FeP3O7 (C2221)

FeP3O7 was derived from FeBi3O7 (C2221) by replacing Bi by P.

The geometry is from PBEsol (GPAW, 800 eV cutoff) under symmetry constraints. Single-point runs followed with LDA+U (VASP; U = 4 eV on Fe d).

Computing times, on virtual CPUs of a shared Intel Xeon server
Method | k-points | One run
PBEsol (GPAW) | 6×6×5 | 4.2 min on 8 CPUs
LDA+U (VASP) | 6×6×5 | not given
HSE12 (VASP) | 4×4×3 | not given
HSE06 (VASP) | 4×4×3 | not given
One run is the wall time to compute the 22-atom cell from scratch, at fixed geometry with those k-points, plus any analysis of its bands, orbitals and charges, which differs between methods.

A machine-learned potential finds that this structure, once disturbed, distorts and gains at least 676 meV per atom. The properties listed below are for a state without spin. A further run found that under PBEsol a magnetic state lies lower, so the missing moment comes from the set-up and isn't that functional's prediction. Bulk FeP3O7 was computed without spin, since parallel spins gain little or nothing in it. At its relaxed geometry under PBEsol, an antiparallel start keeps its moments and ends about 20 meV per magnetic atom lower, so the moment, gap and stability given are not the ground state's. The formation energy's elemental references include orthorhombic P. The density of states is a broadened average over interpolated bands, and can be 20% or more from the value at the Fermi level itself.

data_FeP3O7
_symmetry_space_group_name_H-M 'C2221'
_symmetry_Int_Tables_number 20
_cell_length_a 6.722
_cell_length_b 9.641
_cell_length_c 6.821
_cell_angle_alpha 90
_cell_angle_beta 90
_cell_angle_gamma 90
loop_
_atom_site_label
_atom_site_fract_x
_atom_site_fract_y
_atom_site_fract_z
O1 0 0.1999 0.75
O2 0 0.4277 0.25
O3 0 0.1596 0.25
O4 0.2881 0.1337 0.0521
O5 0.2844 0.1056 0.4266
Fe1 0.4834 0 0
P1 0.9085 0 0
P2 0.246 0.225 0.2398

Property | PBEsol | LDA+U
Formation energy (eV/atom) | −1.110 | n/a
Volume per atom (Å³) | 10.05 | n/a
Density of states within 0.4 eV of E_F (states/eV per atom) | 0.41 | 0.24

It has no band gap in PBEsol, and the states at the Fermi level are mainly Fe d and O p. r2SCAN in the program VASP has no result, as its relaxation didn't settle in 14 steps. rMS-RPBEl in the program VASP has no result, as its relaxation didn't settle in 14 steps.